Relaxed structures: HfTe2

In HfTe2, one Hf atom in 9 was replaced by Al, Ni or Zn. All runs used one cell of 27 atoms, in which the atoms and the lattice relaxed.

Al substituting for Hf in HfTe2 (P-3m1), 1 in 9, relaxed in r2SCAN+rVV10:
{"group": "R-3m", "cell": {"a": 11.914, "c": 20.142}, "sites": [["Al", "3a", 0, 0, 0], ["Hf", "6c", 0, 0, 0.333], ["Hf", "18f", 0, 0.3332, 0], ["Te", "18h", 0.1092, 0.2184, 0.916], ["Te", "18h", 0.1109, 0.2217, 0.5799], ["Te", "18h", 0.111, 0.2221, 0.2464]]}

Al substituting for Hf in HfTe2 (P-3m1), 1 in 9, relaxed in rVV10:
{"group": "R-3m", "cell": {"a": 12.064, "c": 20.105}, "sites": [["Al", "3a", 0, 0, 0], ["Hf", "6c", 0, 0, 0.3331], ["Hf", "18f", 0, 0.3339, 0], ["Te", "18h", 0.1097, 0.2195, 0.9149], ["Te", "18h", 0.1108, 0.2216, 0.5785], ["Te", "18h", 0.1109, 0.2217, 0.2448]]}

Ni substituting for Hf in HfTe2 (P-3m1), 1 in 9, relaxed in r2SCAN+rVV10:
{"group": "R-3m", "cell": {"a": 11.847, "c": 20.262}, "sites": [["Hf", "6c", 0, 0, 0.3331], ["Hf", "18f", 0, 0.3341, 0], ["Ni", "3a", 0, 0, 0], ["Te", "18h", 0.1043, 0.2087, 0.9201], ["Te", "18h", 0.1107, 0.2214, 0.5802], ["Te", "18h", 0.1107, 0.2215, 0.2457]]}

Ni substituting for Hf in HfTe2 (P-3m1), 1 in 9, relaxed in rVV10:
{"group": "R-3m", "cell": {"a": 11.99, "c": 20.097}, "sites": [["Hf", "6c", 0, 0, 0.3332], ["Hf", "18f", 0, 0.3344, 0], ["Ni", "3a", 0, 0, 0], ["Te", "18h", 0.1055, 0.2109, 0.9178], ["Te", "18h", 0.1105, 0.2211, 0.2438], ["Te", "18h", 0.1107, 0.2215, 0.5782]]}

Zn substituting for Hf in HfTe2 (P-3m1), 1 in 9, relaxed in r2SCAN+rVV10:
{"group": "R-3m", "cell": {"a": 11.903, "c": 20.063}, "sites": [["Hf", "6c", 0, 0, 0.3331], ["Hf", "18f", 0, 0.3321, 0], ["Te", "18h", 0.1101, 0.5551, 0.5812], ["Te", "18h", 0.1108, 0.2215, 0.2463], ["Te", "18h", 0.1109, 0.2218, 0.5794], ["Zn", "3a", 0, 0, 0]]}

Zn substituting for Hf in HfTe2 (P-3m1), 1 in 9, relaxed in rVV10:
{"group": "R-3m", "cell": {"a": 12.056, "c": 20.068}, "sites": [["Hf", "6c", 0, 0, 0.3331], ["Hf", "18f", 0, 0.3327, 0], ["Te", "18h", 0.1087, 0.5543, 0.5798], ["Te", "18h", 0.1106, 0.2213, 0.2449], ["Te", "18h", 0.1109, 0.2219, 0.5782], ["Zn", "3a", 0, 0, 0]]}
